Pd6InSn2 (C2/m)

This crystal was built from Au6InSn2 (C2/m) by replacing Au by Pd.

Structure relaxed by PBEsol in the program VASP.

Computing times, on virtual CPUs of a shared Intel Xeon server
Method | k-points | One run
PBEsol (VASP) | 7×7×4 | 2.3 min on 2 CPUs
One run is the wall time to compute the 9-atom cell from scratch, at fixed geometry with those k-points, plus any analysis of its bands, orbitals and charges, which differs between methods.

The cell's proportions changed by 25% as it relaxed. A machine-learned potential finds that this structure, once disturbed, distorts and gains at least 63 meV per atom. The density of states is a broadened average over interpolated bands, and can be 20% or more from the value at the Fermi level itself.

Formation energy (eV/atom): PBEsol gives −0.456
Volume per atom (Å³): PBEsol gives 16.49
Density of states at E_F (states/eV per atom): PBEsol gives 0.36

It has no band gap in PBEsol, and the states at the Fermi level are mainly Pd d. The machine-learned potential SevenNet-l3i5 has no result, as it relaxes the parent to another structure.

Monoclinic, C2/m (No. 12), with a = 8.651 Å, b = 4.703 Å, c = 7.360 Å, β = 97.5°
In 2a (0, 0, 0)
Sn 4i (0.240, 0, 0.345)
Pd 4i (0.103, 0, 0.670), 4i (0.334, 0, 0.015), 4i (0.569, 0, 0.329)